Relaxed structures: ScGaAl2O6

One point defect at a time was put into ScGaAl2O6: Ga-on-Al antisite (site 1 of 2); Sc vacancy; Al interstitial. The perfect cell has 40 atoms. Its lattice was held, and the atoms relaxed.

A neutral Ga-on-Al antisite (site 1 of 2) in ScGaAl2O6 (R3), 40-atom cell, relaxed in PBE (VASP):
{"group": "R3", "cell": {"a": 10.003, "c": 13.674}, "sites": [["Al", "3a", 0, 0, 0.1524], ["Al", "9b", 0.0029, 0.5011, 0.1528], ["Al", "9b", 0.1662, 0.8327, 0.1814], ["Ga", "3a", 0, 0, 0.3605], ["Ga", "3a", 0, 0, 0.8516], ["Ga", "9b", 0.1659, 0.8316, 0.6944], ["O", "9b", 0.0096, 0.8202, 0.5783], ["O", "9b", 0.0099, 0.3189, 0.5775], ["O", "9b", 0.0148, 0.1765, 0.0873], ["O", "9b", 0.0148, 0.6765, 0.0884], ["O", "9b", 0.0153, 0.8591, 0.2452], ["O", "9b", 0.1618, 0.006, 0.7528], ["O", "9b", 0.1636, 0.4863, 0.0875], ["O", "9b", 0.1749, 0.6932, 0.581], ["Sc", "3a", 0, 0, 0.6396], ["Sc", "9b", 0.1664, 0.3364, 0.972]]}

A neutral Sc vacancy in ScGaAl2O6 (R3), 40-atom cell, spin-polarized, relaxed in PBE (VASP):
{"group": "R3", "cell": {"a": 10.003, "c": 13.674}, "sites": [["Al", "3a", 0, 0, 0.1506], ["Al", "3a", 0, 0, 0.8298], ["Al", "9b", 0.002, 0.4998, 0.1516], ["Al", "9b", 0.0029, 0.4991, 0.8485], ["Ga", "3a", 0, 0, 0.3609], ["Ga", "9b", 0.0155, 0.5051, 0.36], ["O", "9b", 0.0095, 0.3171, 0.5812], ["O", "9b", 0.0116, 0.1773, 0.0878], ["O", "9b", 0.0127, 0.6767, 0.0868], ["O", "9b", 0.0128, 0.8016, 0.58], ["O", "9b", 0.0136, 0.8589, 0.2459], ["O", "9b", 0.1644, 0.0087, 0.7584], ["O", "9b", 0.1661, 0.4871, 0.0912], ["O", "9b", 0.1748, 0.1516, 0.9099], ["Sc", "9b", 0.0041, 0.5036, 0.6388]]}

A neutral Al interstitial in ScGaAl2O6 (R3), 40-atom cell, spin-polarized, relaxed in PBE (VASP):
{"group": "R3", "cell": {"a": 10.003, "c": 13.674}, "sites": [["Al", "3a", 0, 0, 0.3242], ["Al", "3a", 0, 0, 0.4998], ["Al", "3a", 0, 0, 0.6814], ["Al", "9b", 0.167, 0.3369, 0.6857], ["Al", "9b", 0.1687, 0.3411, 0.9904], ["Ga", "3a", 0, 0, 0.9254], ["Ga", "9b", 0.0081, 0.5036, 0.8662], ["O", "9b", 0.0027, 0.151, 0.5821], ["O", "9b", 0.0067, 0.3574, 0.7507], ["O", "9b", 0.0149, 0.6743, 0.5917], ["O", "9b", 0.0163, 0.8116, 0.0824], ["O", "9b", 0.0292, 0.8617, 0.7471], ["O", "9b", 0.1272, 0.4471, 0.5923], ["O", "9b", 0.1544, 0.1464, 0.4131], ["O", "9b", 0.1582, 0.0125, 0.2501], ["Sc", "3a", 0, 0, 0.1237], ["Sc", "9b", 0.1749, 0.8207, 0.476]]}
